Relaxed structures from a DFT study of Re on W's site in WSe2 (P63/mmc)

They can include metastable forms and reference structures, such as a clean host or a free molecule. Learned potentials proposed many of the starting structures, and made any amorphous part.

A periodic cell (ReSe36W17, charge +1), relaxed in r2SCAN+rVV10:
54
Lattice="9.9001 0 0 4.95 8.5737 0 0 0 13.1509" pbc="T T T"
Se 1.653 0.964 1.637
Se 4.965 0.962 1.627
Se 8.277 0.969 1.635
Se 3.315 3.821 1.622
Se 6.614 3.821 1.623
Se 9.91 3.811 1.637
Se 4.965 6.678 1.623
Se 8.267 6.68 1.617
Se 11.564 6.679 1.626
W 3.305 1.911 3.286
W 6.613 1.91 3.287
Re 9.909 1.909 3.288
W 4.958 4.766 3.287
W 8.254 4.773 3.287
W 11.559 4.764 3.286
W 6.612 7.619 3.287
W 9.906 7.623 3.287
W 13.211 7.627 3.287
Se 1.654 0.965 4.936
Se 4.965 0.961 4.946
Se 8.278 0.969 4.937
Se 9.912 3.809 4.936
Se 11.564 6.678 4.948
Se 3.315 3.82 4.951
Se 6.614 3.82 4.951
Se 4.965 6.677 4.951
Se 8.268 6.679 4.958
Se 3.311 1.911 8.204
Se 6.611 1.911 8.204
Se 9.911 1.911 8.205
Se 4.961 4.77 8.205
Se 8.261 4.77 8.204
Se 11.561 4.77 8.204
Se 6.611 7.628 8.204
Se 9.911 7.627 8.204
Se 13.211 7.627 8.204
W 1.668 0.965 9.863
W 4.968 0.965 9.863
W 8.268 0.965 9.863
W 3.318 3.823 9.863
W 6.618 3.823 9.863
W 9.918 3.823 9.863
W 4.968 6.681 9.863
W 8.268 6.681 9.863
W 11.568 6.681 9.863
Se 3.311 1.911 11.522
Se 6.611 1.911 11.522
Se 9.911 1.911 11.521
Se 4.961 4.769 11.521
Se 8.262 4.769 11.521
Se 11.561 4.769 11.522
Se 6.612 7.627 11.522
Se 9.911 7.627 11.522
Se 13.211 7.627 11.522

A periodic cell (ReSe36W17, charge -1), relaxed in r2SCAN+rVV10:
54
Lattice="9.9001 0 0 4.95 8.5737 0 0 0 13.1509" pbc="T T T"
Se 9.917 3.922 1.54
Se 4.959 0.984 1.628
Se 3.295 3.807 1.636
Se 6.643 3.806 1.638
Se 4.965 6.609 1.606
Se 8.284 6.691 1.601
Se 11.545 6.7 1.603
Se 1.562 0.948 1.709
Se 8.357 0.94 1.707
W 3.289 1.899 3.287
W 6.627 1.894 3.287
Re 9.894 2.19 3.287
W 4.955 4.745 3.288
W 8.325 4.805 3.286
W 11.512 4.803 3.284
W 6.601 7.5 3.287
W 13.219 7.5 3.286
W 9.903 7.65 3.287
Se 1.56 0.95 4.864
Se 8.358 0.938 4.871
Se 4.96 0.985 4.947
Se 3.292 3.807 4.936
Se 6.644 3.807 4.936
Se 9.921 3.924 5.029
Se 4.964 6.609 4.967
Se 8.284 6.691 4.973
Se 11.548 6.7 4.969
Se 3.312 1.905 8.199
Se 6.61 1.904 8.2
Se 9.911 1.908 8.199
Se 4.961 4.758 8.2
Se 8.261 4.763 8.2
Se 11.561 4.765 8.2
Se 6.612 7.624 8.204
Se 9.909 7.622 8.201
Se 13.215 7.624 8.201
W 1.666 0.966 9.863
W 4.967 0.955 9.863
W 8.27 0.963 9.864
W 3.318 3.815 9.863
W 6.618 3.815 9.864
W 9.915 3.816 9.863
W 4.969 6.668 9.861
W 8.271 6.674 9.864
W 11.567 6.679 9.861
Se 3.312 1.907 11.526
Se 6.612 1.905 11.527
Se 9.912 1.909 11.529
Se 4.961 4.76 11.527
Se 8.261 4.764 11.526
Se 11.562 4.768 11.523
Se 6.61 7.624 11.521
Se 9.914 7.622 11.528
Se 13.215 7.622 11.522

A periodic cell (ReSe36W17, atomic moments summing to 0.9 μB), relaxed in r2SCAN+rVV10:
54
Lattice="9.9001 0 0 4.95 8.5737 0 0 0 13.1509" pbc="T T T"
Se 4.961 0.97 1.627
Se 3.307 3.81 1.63
Se 6.628 3.814 1.631
Se 9.919 3.877 1.587
Se 4.963 6.643 1.612
Se 8.275 6.682 1.612
Se 11.554 6.688 1.614
Se 1.608 0.959 1.675
Se 8.313 0.957 1.673
W 3.3 1.905 3.287
W 6.614 1.906 3.287
Re 9.9 2.068 3.287
W 4.958 4.756 3.288
W 8.289 4.784 3.287
W 11.541 4.783 3.286
W 6.601 7.55 3.287
W 9.906 7.635 3.287
W 13.215 7.554 3.286
Se 1.608 0.958 4.9
Se 4.962 0.97 4.947
Se 8.315 0.956 4.9
Se 3.307 3.81 4.944
Se 6.628 3.813 4.943
Se 9.92 3.878 4.986
Se 4.963 6.643 4.961
Se 8.276 6.682 4.962
Se 11.556 6.688 4.959
Se 3.311 1.908 8.201
Se 6.612 1.907 8.202
Se 9.911 1.909 8.202
Se 4.961 4.764 8.203
Se 8.26 4.767 8.203
Se 11.562 4.767 8.202
Se 6.611 7.625 8.203
Se 9.911 7.625 8.203
Se 13.212 7.625 8.203
W 1.667 0.964 9.863
W 4.968 0.961 9.863
W 8.269 0.963 9.863
W 3.318 3.818 9.863
W 6.618 3.818 9.863
W 9.917 3.82 9.863
W 4.968 6.676 9.862
W 8.268 6.678 9.863
W 11.568 6.679 9.862
Se 3.311 1.908 11.524
Se 6.612 1.907 11.524
Se 9.911 1.91 11.524
Se 4.962 4.764 11.523
Se 8.261 4.767 11.523
Se 11.562 4.767 11.522
Se 6.611 7.625 11.522
Se 9.913 7.625 11.524
Se 13.213 7.624 11.522

A periodic cell (ReSe76W37, charge +1), relaxed in r2SCAN+rVV10:
114
Lattice="-11.5501 -8.5737 0 -13.2001 5.7158 0 -6.6001 0 -13.1509" pbc="T T T"
Se -16.51 -7.616 -11.519
Se -24.751 -4.763 -11.53
Se -21.451 -4.763 -11.53
Se -18.151 -4.775 -11.518
Se -14.85 -4.763 -11.53
Se -26.401 -1.906 -11.531
Se -23.102 -1.905 -11.53
Se -19.799 -1.906 -11.531
Se -16.501 -1.906 -11.53
Se -13.2 -1.905 -11.53
Se -9.9 -1.905 -11.531
Se -21.45 0.95 -11.53
Se -24.749 0.954 -11.529
Se -18.151 0.952 -11.53
Se -14.851 0.952 -11.528
Se -11.55 0.952 -11.53
Se -8.241 0.958 -11.518
Se -19.801 3.81 -11.531
Se -16.5 3.811 -11.531
Re -18.15 -6.67 -9.864
W -14.851 -6.669 -9.864
W -26.402 -3.809 -9.864
W -23.1 -3.81 -9.863
W -19.798 -3.81 -9.864
W -16.501 -3.811 -9.863
W -13.199 -3.81 -9.864
W -21.45 -0.956 -9.863
W -18.15 -0.953 -9.863
W -14.849 -0.954 -9.863
W -11.548 -0.951 -9.863
W -24.751 -0.95 -9.863
W -8.25 -0.949 -9.863
W -23.095 1.907 -9.863
W -19.8 1.906 -9.863
W -16.502 1.908 -9.863
W -13.198 1.908 -9.863
W -9.898 1.905 -9.863
W -18.15 4.765 -9.864
Se -16.51 -7.616 -8.209
Se -21.45 -4.763 -8.197
Se -18.15 -4.775 -8.21
Se -14.85 -4.763 -8.197
Se -11.548 -4.762 -8.198
Se -26.401 -1.905 -8.197
Se -23.102 -1.905 -8.197
Se -19.799 -1.906 -8.196
Se -16.501 -1.906 -8.197
Se -13.2 -1.905 -8.197
Se -9.9 -1.905 -8.196
Se -21.449 0.95 -8.197
Se -18.151 0.952 -8.197
Se -14.851 0.953 -8.199
Se -11.55 0.952 -8.197
Se -8.24 0.959 -8.209
Se -19.8 3.81 -8.196
Se -16.5 3.811 -8.196
Se -13.201 3.812 -8.197
Se -18.15 -6.668 -4.95
Se -14.85 -6.668 -4.952
Se -11.549 -6.668 -4.953
Se -23.1 -3.81 -4.952
Se -19.799 -3.81 -4.952
Se -16.5 -3.81 -4.952
Se -13.2 -3.81 -4.952
Se -9.9 -3.81 -4.952
Se -21.449 -0.952 -4.952
Se -18.149 -0.952 -4.952
Se -14.85 -0.952 -4.952
Se -11.55 -0.952 -4.952
Se -8.25 -0.952 -4.952
Se -4.949 -0.952 -4.952
Se -19.8 1.906 -4.952
Se -16.5 1.906 -4.952
Se -13.2 1.906 -4.952
Se -9.9 1.905 -4.952
Se -14.85 4.763 -4.952
W -13.2 -7.622 -3.288
W -21.45 -4.764 -3.288
W -18.15 -4.764 -3.287
W -14.85 -4.764 -3.288
W -11.55 -4.764 -3.289
W -8.251 -4.764 -3.288
W -23.1 -1.906 -3.289
W -19.8 -1.905 -3.288
W -16.5 -1.905 -3.288
W -13.2 -1.905 -3.288
W -9.901 -1.905 -3.288
W -6.601 -1.906 -3.288
W -18.15 0.952 -3.288
W -14.85 0.952 -3.288
W -11.55 0.952 -3.287
W -8.25 0.952 -3.287
W -4.95 0.952 -3.287
W -16.5 3.81 -3.288
W -13.2 3.81 -3.288
Se -14.849 -6.668 -1.624
Se -11.549 -6.668 -1.625
Se -23.099 -3.81 -1.624
Se -19.799 -3.81 -1.624
Se -16.499 -3.81 -1.624
Se -13.199 -3.81 -1.624
Se -9.9 -3.81 -1.624
Se -6.599 -3.81 -1.624
Se -21.449 -0.952 -1.624
Se -18.149 -0.952 -1.623
Se -14.849 -0.952 -1.623
Se -11.549 -0.952 -1.623
Se -8.25 -0.952 -1.623
Se -4.95 -0.952 -1.623
Se -16.499 1.906 -1.623
Se -13.2 1.906 -1.623
Se -9.9 1.906 -1.623
Se -6.599 1.906 -1.623
Se -14.85 4.764 -1.624

A periodic cell (ReSe76W37, charge -1), relaxed in r2SCAN+rVV10:
114
Lattice="-11.5501 -8.5737 0 -13.2001 5.7158 0 -6.6001 0 -13.1509" pbc="T T T"
Se -18.15 -4.668 -11.628
Se -9.915 -1.922 -11.561
Se -16.482 3.798 -11.557
Se -16.592 -7.637 -11.455
Se -24.74 -4.769 -11.518
Se -21.428 -4.771 -11.523
Se -14.871 -4.772 -11.525
Se -26.433 -1.914 -11.529
Se -23.115 -1.916 -11.531
Se -19.807 -1.893 -11.519
Se -16.489 -1.894 -11.52
Se -13.194 -1.91 -11.525
Se -24.763 0.94 -11.519
Se -21.466 0.937 -11.527
Se -18.139 0.944 -11.531
Se -11.516 0.947 -11.527
Se -8.158 0.932 -11.452
Se -14.835 0.955 -11.527
Se -19.799 3.752 -11.537
W -14.875 -6.677 -9.865
Re -18.153 -6.384 -9.864
W -26.412 -3.819 -9.864
W -23.086 -3.811 -9.864
W -19.747 -3.807 -9.863
W -16.552 -3.81 -9.864
W -13.216 -3.815 -9.864
W -8.257 -1.087 -9.863
W -24.774 -0.973 -9.864
W -21.473 -0.96 -9.863
W -11.531 -0.962 -9.863
W -18.145 -0.945 -9.864
W -14.834 -0.945 -9.864
W -23.113 1.916 -9.863
W -19.8 1.876 -9.864
W -16.488 1.916 -9.864
W -13.178 1.894 -9.863
W -9.875 1.897 -9.863
W -18.146 4.638 -9.864
Se -16.593 -7.637 -8.274
Se -8.159 0.933 -8.275
Se -21.428 -4.771 -8.204
Se -14.872 -4.773 -8.204
Se -11.563 -4.776 -8.209
Se -26.434 -1.914 -8.198
Se -23.115 -1.916 -8.196
Se -19.807 -1.893 -8.208
Se -16.489 -1.894 -8.207
Se -13.194 -1.91 -8.203
Se -9.916 -1.922 -8.165
Se -21.465 0.937 -8.2
Se -18.139 0.944 -8.196
Se -11.516 0.947 -8.199
Se -14.836 0.955 -8.2
Se -19.798 3.752 -8.19
Se -16.483 3.798 -8.171
Se -13.191 3.805 -8.209
Se -18.151 -4.669 -8.1
Se -18.149 -6.666 -4.953
Se -14.852 -6.669 -4.955
Se -11.55 -6.668 -4.952
Se -19.8 -3.81 -4.952
Se -13.201 -3.811 -4.952
Se -9.901 -3.812 -4.954
Se -21.449 -0.953 -4.951
Se -14.851 -0.952 -4.952
Se -11.549 -0.952 -4.957
Se -8.249 -0.951 -4.955
Se -4.95 -0.95 -4.953
Se -19.8 1.903 -4.953
Se -16.501 1.905 -4.952
Se -13.199 1.906 -4.953
Se -9.897 1.908 -4.955
Se -14.85 4.764 -4.951
Se -23.1 -3.81 -4.95
Se -16.498 -3.809 -4.949
Se -18.151 -0.954 -4.949
W -13.2 -7.62 -3.288
W -21.448 -4.761 -3.286
W -18.151 -4.763 -3.287
W -14.849 -4.767 -3.287
W -11.549 -4.762 -3.287
W -8.251 -4.764 -3.289
W -23.1 -1.903 -3.287
W -19.8 -1.908 -3.285
W -16.5 -1.904 -3.285
W -13.199 -1.903 -3.29
W -9.9 -1.905 -3.292
W -6.6 -1.906 -3.289
W -18.151 0.952 -3.286
W -14.85 0.953 -3.289
W -11.548 0.95 -3.291
W -8.248 0.955 -3.289
W -4.949 0.955 -3.287
W -16.5 3.811 -3.288
W -13.2 3.81 -3.287
Se -14.847 -6.67 -1.62
Se -11.551 -6.667 -1.622
Se -23.101 -3.809 -1.622
Se -19.8 -3.812 -1.62
Se -16.499 -3.812 -1.623
Se -13.201 -3.808 -1.625
Se -9.899 -3.808 -1.625
Se -6.602 -3.81 -1.624
Se -21.452 -0.952 -1.62
Se -18.151 -0.952 -1.621
Se -14.849 -0.952 -1.623
Se -11.548 -0.953 -1.626
Se -8.25 -0.952 -1.627
Se -4.951 -0.952 -1.624
Se -16.5 1.906 -1.624
Se -13.199 1.903 -1.625
Se -9.901 1.904 -1.625
Se -6.6 1.906 -1.623
Se -14.85 4.765 -1.623

A periodic cell (ReSe76W37, atomic moments summing to 0.9 μB), relaxed in r2SCAN+rVV10:
114
Lattice="-11.5501 -8.5737 0 -13.2001 5.7158 0 -6.6001 0 -13.1509" pbc="T T T"
Se -18.149 -4.709 -11.565
Se -16.548 -7.628 -11.484
Se -24.745 -4.765 -11.522
Se -21.439 -4.767 -11.525
Se -14.86 -4.768 -11.525
Se -26.416 -1.91 -11.528
Se -23.108 -1.91 -11.529
Se -19.804 -1.895 -11.526
Se -16.494 -1.895 -11.526
Se -13.197 -1.908 -11.526
Se -9.91 -1.915 -11.544
Se -24.756 0.946 -11.523
Se -21.457 0.945 -11.528
Se -18.144 0.949 -11.529
Se -11.533 0.948 -11.528
Se -8.2 0.946 -11.483
Se -14.841 0.954 -11.526
Se -19.8 3.779 -11.535
Se -16.489 3.803 -11.542
W -14.86 -6.673 -9.863
Re -18.149 -6.516 -9.864
W -26.407 -3.815 -9.863
W -23.092 -3.812 -9.864
W -19.779 -3.802 -9.864
W -16.519 -3.803 -9.863
W -13.208 -3.814 -9.863
W -24.762 -0.963 -9.863
W -21.461 -0.956 -9.864
W -14.842 -0.951 -9.863
W -11.541 -0.958 -9.863
W -8.252 -1.028 -9.864
W -18.148 -0.949 -9.863
W -23.106 1.909 -9.864
W -19.8 1.888 -9.864
W -16.493 1.91 -9.863
W -13.187 1.9 -9.863
W -9.89 1.902 -9.864
W -18.149 4.689 -9.863
Se -16.549 -7.628 -8.243
Se -21.439 -4.767 -8.202
Se -14.859 -4.768 -8.201
Se -11.556 -4.77 -8.204
Se -18.149 -4.709 -8.162
Se -26.416 -1.911 -8.198
Se -23.107 -1.91 -8.199
Se -19.804 -1.895 -8.201
Se -16.494 -1.895 -8.2
Se -13.197 -1.908 -8.201
Se -9.909 -1.915 -8.183
Se -21.457 0.945 -8.199
Se -18.144 0.949 -8.198
Se -11.533 0.948 -8.199
Se -8.201 0.946 -8.244
Se -14.841 0.954 -8.201
Se -19.8 3.779 -8.193
Se -16.489 3.803 -8.185
Se -13.194 3.808 -8.205
Se -18.149 -6.668 -4.951
Se -14.851 -6.669 -4.952
Se -11.55 -6.668 -4.952
Se -23.1 -3.811 -4.951
Se -19.8 -3.81 -4.95
Se -16.5 -3.81 -4.951
Se -13.201 -3.811 -4.952
Se -9.9 -3.811 -4.952
Se -21.45 -0.953 -4.951
Se -18.15 -0.953 -4.951
Se -14.851 -0.952 -4.952
Se -11.55 -0.952 -4.952
Se -8.249 -0.951 -4.952
Se -4.95 -0.952 -4.951
Se -19.8 1.904 -4.952
Se -16.5 1.906 -4.951
Se -13.2 1.906 -4.952
Se -9.898 1.906 -4.952
Se -14.849 4.763 -4.951
W -13.2 -7.62 -3.288
W -21.449 -4.763 -3.287
W -18.15 -4.763 -3.288
W -14.85 -4.764 -3.288
W -11.55 -4.763 -3.288
W -8.25 -4.763 -3.288
W -23.1 -1.904 -3.288
W -19.8 -1.905 -3.286
W -16.5 -1.905 -3.287
W -13.2 -1.904 -3.289
W -9.9 -1.904 -3.29
W -6.6 -1.905 -3.289
W -18.15 0.953 -3.287
W -14.849 0.953 -3.288
W -11.549 0.953 -3.289
W -8.249 0.954 -3.288
W -4.949 0.954 -3.287
W -16.5 3.811 -3.288
W -13.199 3.811 -3.287
Se -14.849 -6.669 -1.623
Se -11.55 -6.668 -1.625
Se -23.1 -3.81 -1.624
Se -19.8 -3.811 -1.623
Se -16.5 -3.811 -1.624
Se -13.2 -3.81 -1.625
Se -9.9 -3.809 -1.625
Se -6.6 -3.81 -1.624
Se -21.451 -0.953 -1.623
Se -18.15 -0.952 -1.623
Se -14.849 -0.952 -1.624
Se -11.549 -0.952 -1.625
Se -8.25 -0.952 -1.625
Se -4.95 -0.953 -1.625
Se -16.5 1.905 -1.624
Se -13.2 1.904 -1.624
Se -9.9 1.905 -1.624
Se -6.6 1.906 -1.623
Se -14.85 4.764 -1.624

A periodic cell (ReSe36W17, charge +1), relaxed in HSE06:
54
Lattice="9.9001 0 0 4.95 8.5737 0 0 0 13.1509" pbc="T T T"
Se 1.652 0.964 1.647
Se 4.964 0.961 1.637
Se 8.276 0.968 1.645
Se 3.314 3.82 1.632
Se 6.613 3.82 1.632
Se 9.909 3.81 1.647
Se 4.964 6.677 1.632
Se 8.266 6.679 1.626
Se 11.563 6.678 1.635
W 3.306 1.911 3.286
W 6.614 1.91 3.287
Re 9.909 1.91 3.287
W 4.959 4.767 3.287
W 8.255 4.774 3.287
W 11.56 4.765 3.286
W 6.612 7.619 3.287
W 9.907 7.623 3.287
W 13.212 7.628 3.287
Se 1.653 0.964 4.927
Se 4.964 0.96 4.936
Se 8.277 0.968 4.928
Se 3.314 3.819 4.941
Se 6.613 3.819 4.942
Se 9.911 3.809 4.927
Se 4.964 6.676 4.941
Se 8.267 6.678 4.948
Se 11.563 6.677 4.938
Se 3.312 1.912 8.213
Se 6.612 1.912 8.213
Se 9.912 1.912 8.214
Se 4.962 4.77 8.214
Se 8.262 4.77 8.213
Se 11.562 4.77 8.213
Se 6.612 7.628 8.213
Se 9.912 7.628 8.213
Se 13.212 7.628 8.213
W 1.667 0.964 9.863
W 4.967 0.964 9.863
W 8.267 0.964 9.863
W 3.317 3.822 9.863
W 6.618 3.822 9.863
W 9.917 3.823 9.863
W 4.967 6.681 9.863
W 8.268 6.68 9.863
W 11.567 6.68 9.863
Se 3.312 1.912 11.512
Se 6.612 1.912 11.512
Se 9.912 1.912 11.511
Se 4.962 4.77 11.511
Se 8.263 4.77 11.512
Se 11.562 4.77 11.512
Se 6.613 7.628 11.512
Se 9.912 7.628 11.512
Se 13.212 7.628 11.512

A periodic cell (ReSe36W17, charge -1), relaxed in HSE06:
54
Lattice="9.9001 0 0 4.95 8.5737 0 0 0 13.1509" pbc="T T T"
Se 9.917 3.934 1.548
Se 4.962 0.984 1.638
Se 3.288 3.8 1.649
Se 6.645 3.802 1.65
Se 4.964 6.598 1.618
Se 8.278 6.695 1.616
Se 11.547 6.703 1.614
Se 1.551 0.949 1.725
Se 8.37 0.942 1.727
W 3.287 1.894 3.287
W 6.632 1.893 3.287
Re 9.897 2.229 3.287
W 4.955 4.735 3.288
W 8.323 4.806 3.287
W 11.51 4.805 3.286
W 6.592 7.495 3.287
W 13.225 7.489 3.286
W 9.905 7.653 3.287
Se 1.551 0.95 4.85
Se 8.371 0.94 4.846
Se 4.963 0.985 4.936
Se 3.287 3.8 4.925
Se 6.646 3.802 4.924
Se 9.918 3.936 5.025
Se 4.963 6.598 4.955
Se 8.279 6.695 4.958
Se 11.549 6.703 4.958
Se 3.311 1.905 8.209
Se 6.613 1.904 8.21
Se 9.912 1.908 8.209
Se 4.962 4.76 8.21
Se 8.261 4.764 8.213
Se 11.563 4.765 8.212
Se 6.612 7.624 8.212
Se 9.912 7.624 8.212
Se 13.215 7.623 8.211
W 1.665 0.961 9.863
W 4.966 0.958 9.863
W 8.269 0.96 9.863
W 3.319 3.813 9.863
W 6.616 3.814 9.863
W 9.916 3.815 9.863
W 4.968 6.67 9.862
W 8.268 6.675 9.863
W 11.568 6.677 9.862
Se 3.311 1.906 11.517
Se 6.614 1.904 11.517
Se 9.912 1.908 11.517
Se 4.962 4.76 11.515
Se 8.261 4.764 11.513
Se 11.564 4.766 11.512
Se 6.611 7.623 11.514
Se 9.914 7.623 11.515
Se 13.215 7.621 11.514

A periodic cell (ReSe36W17, net moment 1 μB), relaxed in HSE06:
54
Lattice="9.9001 0 0 4.95 8.5737 0 0 0 13.1509" pbc="T T T"
Se 4.961 0.967 1.636
Se 3.305 3.804 1.642
Se 6.631 3.806 1.642
Se 9.919 3.878 1.603
Se 4.965 6.633 1.623
Se 8.273 6.682 1.624
Se 11.557 6.688 1.623
Se 1.604 0.956 1.687
Se 8.321 0.955 1.688
W 3.3 1.898 3.287
W 6.615 1.899 3.286
Re 9.906 2.075 3.286
W 4.962 4.746 3.287
W 8.289 4.784 3.286
W 11.542 4.786 3.286
W 6.597 7.545 3.286
W 13.221 7.548 3.286
W 9.908 7.633 3.287
Se 1.604 0.955 4.887
Se 4.962 0.966 4.937
Se 8.322 0.955 4.884
Se 3.304 3.804 4.931
Se 6.632 3.805 4.931
Se 4.965 6.632 4.95
Se 8.273 6.682 4.949
Se 11.558 6.688 4.95
Se 9.92 3.878 4.97
Se 3.311 1.908 8.211
Se 6.613 1.908 8.212
Se 9.912 1.91 8.213
Se 4.962 4.765 8.213
Se 8.261 4.767 8.213
Se 11.563 4.768 8.213
Se 6.612 7.626 8.213
Se 9.912 7.626 8.213
Se 13.213 7.625 8.213
W 1.667 0.962 9.863
W 4.967 0.962 9.862
W 8.268 0.962 9.863
W 3.318 3.818 9.862
W 6.618 3.818 9.863
W 9.917 3.82 9.862
W 4.968 6.676 9.862
W 8.268 6.678 9.863
W 11.569 6.678 9.862
Se 3.311 1.908 11.513
Se 6.613 1.908 11.513
Se 9.912 1.91 11.512
Se 4.962 4.765 11.512
Se 8.261 4.767 11.511
Se 11.563 4.767 11.511
Se 6.612 7.625 11.512
Se 9.913 7.625 11.512
Se 13.213 7.624 11.512

A periodic cell (ReSe36W17, charge +1), relaxed in DD-RSH-CAM:
54
Lattice="9.9001 0 0 4.95 8.5737 0 0 0 13.1509" pbc="T T T"
Se 1.649 0.967 1.647
Se 4.963 0.961 1.633
Se 8.279 0.97 1.644
Se 3.314 3.82 1.628
Se 6.615 3.82 1.629
Se 9.911 3.805 1.647
Se 4.964 6.678 1.629
Se 8.266 6.679 1.622
Se 11.563 6.678 1.631
W 3.304 1.91 3.287
W 6.615 1.909 3.287
Re 9.908 1.909 3.287
W 4.959 4.767 3.287
W 8.258 4.773 3.287
W 11.558 4.764 3.287
W 6.613 7.622 3.287
W 9.907 7.624 3.287
W 13.21 7.629 3.287
Se 1.649 0.967 4.927
Se 4.964 0.961 4.94
Se 8.28 0.97 4.93
Se 3.314 3.819 4.945
Se 6.615 3.819 4.945
Se 9.912 3.804 4.927
Se 4.965 6.677 4.945
Se 11.563 6.676 4.942
Se 8.267 6.678 4.952
Se 3.312 1.912 8.209
Se 6.612 1.912 8.209
Se 9.912 1.912 8.21
Se 4.962 4.77 8.21
Se 8.262 4.77 8.209
Se 11.562 4.77 8.209
Se 6.612 7.628 8.209
Se 9.912 7.628 8.209
Se 13.212 7.628 8.209
W 1.668 0.964 9.863
W 4.967 0.964 9.863
W 8.267 0.964 9.863
W 3.317 3.822 9.863
W 6.618 3.822 9.863
W 9.917 3.822 9.862
W 4.967 6.681 9.863
W 8.267 6.68 9.863
W 11.567 6.68 9.863
Se 3.312 1.911 11.517
Se 6.612 1.911 11.517
Se 9.912 1.912 11.516
Se 4.962 4.769 11.516
Se 8.262 4.769 11.516
Se 11.562 4.769 11.517
Se 6.612 7.627 11.517
Se 9.912 7.627 11.516
Se 13.212 7.627 11.517

A periodic cell (ReSe36W17, charge -1), relaxed in DD-RSH-CAM:
54
Lattice="9.9001 0 0 4.95 8.5737 0 0 0 13.1509" pbc="T T T"
Se 9.918 3.931 1.548
Se 4.961 0.984 1.635
Se 3.289 3.801 1.644
Se 6.644 3.803 1.645
Se 4.964 6.601 1.615
Se 8.279 6.694 1.612
Se 11.547 6.702 1.61
Se 1.553 0.95 1.72
Se 8.369 0.943 1.721
W 3.287 1.895 3.288
W 6.631 1.894 3.286
Re 9.897 2.221 3.287
W 4.955 4.737 3.288
W 8.322 4.805 3.287
W 11.512 4.804 3.286
W 6.594 7.497 3.287
W 13.223 7.492 3.286
W 9.905 7.652 3.287
Se 8.369 0.941 4.852
Se 1.553 0.95 4.855
Se 4.963 0.985 4.939
Se 3.288 3.801 4.93
Se 6.645 3.803 4.929
Se 9.919 3.933 5.025
Se 4.963 6.601 4.958
Se 8.28 6.694 4.962
Se 11.549 6.702 4.962
Se 3.311 1.905 8.205
Se 6.613 1.904 8.206
Se 9.911 1.908 8.205
Se 4.962 4.76 8.207
Se 8.261 4.764 8.208
Se 11.562 4.765 8.208
Se 6.612 7.624 8.208
Se 9.911 7.623 8.208
Se 13.215 7.624 8.207
W 1.666 0.962 9.863
W 4.966 0.958 9.863
W 8.269 0.96 9.863
W 3.318 3.814 9.863
W 6.616 3.814 9.863
W 9.916 3.815 9.863
W 4.968 6.67 9.862
W 8.268 6.675 9.864
W 11.567 6.677 9.862
Se 3.311 1.906 11.521
Se 6.613 1.904 11.521
Se 9.912 1.908 11.522
Se 4.962 4.76 11.52
Se 8.261 4.764 11.517
Se 11.564 4.766 11.516
Se 6.611 7.623 11.517
Se 9.914 7.623 11.519
Se 13.215 7.621 11.518

A periodic cell (ReSe36W17, net moment 1 μB), relaxed in DD-RSH-CAM:
54
Lattice="9.9001 0 0 4.95 8.5737 0 0 0 13.1509" pbc="T T T"
Se 4.962 0.967 1.633
Se 3.306 3.805 1.637
Se 6.631 3.806 1.637
Se 9.92 3.877 1.601
Se 4.965 6.633 1.619
Se 8.273 6.682 1.62
Se 11.557 6.689 1.619
Se 1.604 0.956 1.683
Se 8.321 0.956 1.684
W 3.3 1.899 3.287
W 6.615 1.9 3.286
Re 9.905 2.072 3.286
W 4.962 4.746 3.287
W 8.288 4.784 3.286
W 11.544 4.786 3.286
W 6.598 7.545 3.286
W 13.22 7.548 3.286
W 9.908 7.633 3.287
Se 1.605 0.955 4.891
Se 4.962 0.967 4.941
Se 8.322 0.955 4.888
Se 3.305 3.805 4.936
Se 6.632 3.806 4.936
Se 9.92 3.877 4.972
Se 4.965 6.633 4.953
Se 8.274 6.682 4.953
Se 11.559 6.688 4.954
Se 3.31 1.908 8.207
Se 6.612 1.908 8.208
Se 9.911 1.909 8.209
Se 4.962 4.764 8.209
Se 8.261 4.767 8.209
Se 11.562 4.767 8.209
Se 6.611 7.626 8.209
Se 9.911 7.626 8.209
Se 13.213 7.625 8.209
W 1.667 0.963 9.863
W 4.967 0.962 9.862
W 8.268 0.962 9.863
W 3.318 3.818 9.862
W 6.618 3.818 9.863
W 9.917 3.82 9.862
W 4.968 6.676 9.862
W 8.268 6.678 9.863
W 11.569 6.679 9.862
Se 3.311 1.908 11.517
Se 6.612 1.907 11.517
Se 9.912 1.909 11.517
Se 4.962 4.764 11.516
Se 8.261 4.767 11.515
Se 11.563 4.767 11.515
Se 6.611 7.625 11.516
Se 9.913 7.625 11.516
Se 13.213 7.624 11.516
